Relaxed structures: InAs

The amount of Si in InAs was varied, by putting it in place of one As atom in cells of 54, 32 and 16 atoms. In each cell the atoms and the lattice relaxed.

InAs (Fm-3m), relaxed in PBEsol+D3 (GPAW):
{"group": "Fm-3m", "cell": {"a": 5.609}, "sites": [["As", "4b", 0, 0, 0.5], ["In", "4a", 0, 0, 0]]}

InAs (Fm-3m), relaxed in LDA (CP2K):
{"group": "Fm-3m", "cell": {"a": 5.619}, "sites": [["As", "4b", 0, 0, 0.5], ["In", "4a", 0, 0, 0]]}

Si substituting for As in InAs (Fm-3m), 3.7% Si, relaxed in r2SCAN (our DFT code) (doubtful: the k-mesh, or the interpolation on it, may be too coarse):
{"group": "Fm-3m", "cell": {"a": 17.041}, "sites": [["As", "24e", 0, 0, 0.1673], ["As", "32f", 0.167, 0.167, 0.167], ["As", "48i", 0, 0.1671, 0.3329], ["In", "4a", 0, 0, 0], ["In", "24e", 0, 0, 0.3334], ["In", "32f", 0.1666, 0.1666, 0.3334], ["In", "48h", 0, 0.1663, 0.1663], ["Si", "4b", 0, 0, 0.5]]}

Si substituting for As in InAs (Fm-3m), 3.7% Si, relaxed in PBEsol (our DFT code) (doubtful: the k-mesh, or the interpolation on it, may be too coarse):
{"group": "Fm-3m", "cell": {"a": 16.949}, "sites": [["As", "24e", 0, 0, 0.1678], ["As", "32f", 0.1671, 0.1671, 0.1671], ["As", "48i", 0, 0.1671, 0.3329], ["In", "4a", 0, 0, 0], ["In", "24e", 0, 0, 0.3336], ["In", "32f", 0.1665, 0.1665, 0.3335], ["In", "48h", 0, 0.1663, 0.1663], ["Si", "4b", 0, 0, 0.5]]}

Si substituting for As in InAs (Fm-3m), 6.25% Si, relaxed in r2SCAN (our DFT code) (doubtful: the k-mesh, or the interpolation on it, may be too coarse):
{"group": "Im-3m", "cell": {"a": 11.365}, "sites": [["As", "6b", 0, 0, 0.5], ["As", "24h", 0, 0.2506, 0.2506], ["In", "8c", 0.25, 0.25, 0.25], ["In", "12d", 0, 0.25, 0.5], ["In", "12e", 0, 0, 0.2507], ["Si", "2a", 0, 0, 0]]}

Si substituting for As in InAs (Fm-3m), 6.25% Si, relaxed in PBEsol (our DFT code) (doubtful: the k-mesh, or the interpolation on it, may be too coarse):
{"group": "Im-3m", "cell": {"a": 11.303}, "sites": [["As", "6b", 0, 0, 0.5], ["As", "24h", 0, 0.2505, 0.2505], ["In", "8c", 0.25, 0.25, 0.25], ["In", "12d", 0, 0.25, 0.5], ["In", "12e", 0, 0, 0.2505], ["Si", "2a", 0, 0, 0]]}

Si substituting for As in InAs (Fm-3m), 12.5% Si, relaxed in r2SCAN (our DFT code) (doubtful: the k-mesh, or the interpolation on it, may be too coarse):
{"group": "Fm-3m", "cell": {"a": 11.361}, "sites": [["As", "4a", 0, 0, 0], ["As", "24d", 0, 0.25, 0.25], ["In", "8c", 0.25, 0.25, 0.25], ["In", "24e", 0, 0, 0.2495], ["Si", "4b", 0, 0, 0.5]]}

Si substituting for As in InAs (Fm-3m), 12.5% Si, relaxed in PBEsol (our DFT code) (doubtful: the k-mesh, or the interpolation on it, may be too coarse):
{"group": "Fm-3m", "cell": {"a": 11.287}, "sites": [["As", "4a", 0, 0, 0], ["As", "24d", 0, 0.25, 0.25], ["In", "8c", 0.25, 0.25, 0.25], ["In", "24e", 0, 0, 0.2503], ["Si", "4b", 0, 0, 0.5]]}

Si substituting for As in InAs (Fm-3m), 12.5% Si, relaxed in PBEsol+D3 (GPAW) (doubtful: the k-mesh, or the interpolation on it, may be too coarse):
{"group": "Fm-3m", "cell": {"a": 11.201}, "sites": [["As", "4a", 0, 0, 0], ["As", "24d", 0, 0.25, 0.25], ["In", "8c", 0.25, 0.25, 0.25], ["In", "24e", 0, 0, 0.2507], ["Si", "4b", 0, 0, 0.5]]}

Si substituting for As in InAs (Fm-3m), 12.5% Si, relaxed in LAK (VASP) (doubtful: the k-mesh, or the interpolation on it, may be too coarse):
{"group": "Fm-3m", "cell": {"a": 11.571}, "sites": [["As", "4a", 0, 0, 0], ["As", "24d", 0, 0.25, 0.25], ["In", "8c", 0.25, 0.25, 0.25], ["In", "24e", 0, 0, 0.2498], ["Si", "4b", 0, 0, 0.5]]}

Si substituting for As in InAs (Fm-3m), 12.5% Si, relaxed in LDA (CP2K) (doubtful: the k-mesh, or the interpolation on it, may be too coarse):
{"group": "Fm-3m", "cell": {"a": 11.219}, "sites": [["As", "4a", 0, 0, 0], ["As", "24d", 0, 0.25, 0.25], ["In", "8c", 0.25, 0.25, 0.25], ["In", "24e", 0, 0, 0.2505], ["Si", "4b", 0, 0, 0.5]]}
